Computed properties of Mg3Y2 (P4/mmm)

The starting structure is a calculated one from the Alexandria database (agm005530120).

r2SCAN: meta-GGA DFT (our DFT code), gave the structure
HSE06: hybrid DFT (our DFT code), at the r2SCAN geometry
PBEsol: plane-wave DFT (our DFT code), relaxed for itself
PET-MAD-S 1.6: machine-learned potential, relaxed for itself

Computing times, on virtual CPUs of a shared Intel Xeon server
Method | k-points | One run
r2SCAN (our DFT code) | 8×8×2 | 76 s on 1 CPU
r2SCAN (VASP) | 8×8×2 | not given
PBEsol (our DFT code) | 8×8×2 | 46 s on 1 CPU
r2SCAN+D3(BJ)-ATM (our DFT code) | 8×8×2 | 46 s on 1 CPU
HSE06 (our DFT code) | 8×8×2 | 64 s on 6 CPUs
HSEsol (our DFT code) | 8×8×2 | 66 s on 6 CPUs
PET-MAD-S 1.6 | n/a | under 1 s on 1 CPU
One run is the wall time to compute the 10-atom cell from scratch, at fixed geometry with those k-points, plus any analysis of its bands, orbitals and charges, which differs between methods.

HSE06 tends to make a metal's bands too wide and its moments too large, so a GGA is often nearer to measurement. The density of states is a broadened average over interpolated bands, and can be 20% or more from the value at the Fermi level itself.

Property | r2SCAN | HSE06 | PBEsol | PET-MAD-S 1.6
Formation energy (eV/atom) | −0.102 | n/a | −0.084 | −0.101
Volume per atom (Å³) | 26.68 | n/a | 25.76 | 26.85
Bulk modulus (GPa) | n/a | n/a | 43 | 40
Density of states at E_F (states/eV per atom) | 0.76 | 0.63 | 0.83 | n/a
Shear modulus (GPa) | n/a | n/a | 27 | 21
Debye temperature from elasticity (K) | n/a | n/a | 321 | 290
Highest phonon at Γ (cm⁻¹) | n/a | n/a | 232 | 230

It has no band gap in r2SCAN, and the states at the Fermi level are mainly Y d. It has none in HSE06 or HSEsol either.

At 0 K, PBEsol finds no imaginary vibration at the zone centre.

The crystal is tetragonal (P4/mmm). Its primitive cell in POSCAR format:
Mg3Y2
1.0
3.7657 0 0
0 3.7657 0
0 0 18.8143
Mg Y
6 4
Direct
0 0 0
0.5 0.5 0.5
0.5 0.5 0.0885
0.5 0.5 0.9115
0.5 0.5 0.2966
0.5 0.5 0.7034
0 0 0.1961
0 0 0.8039
0 0 0.3973
0 0 0.6027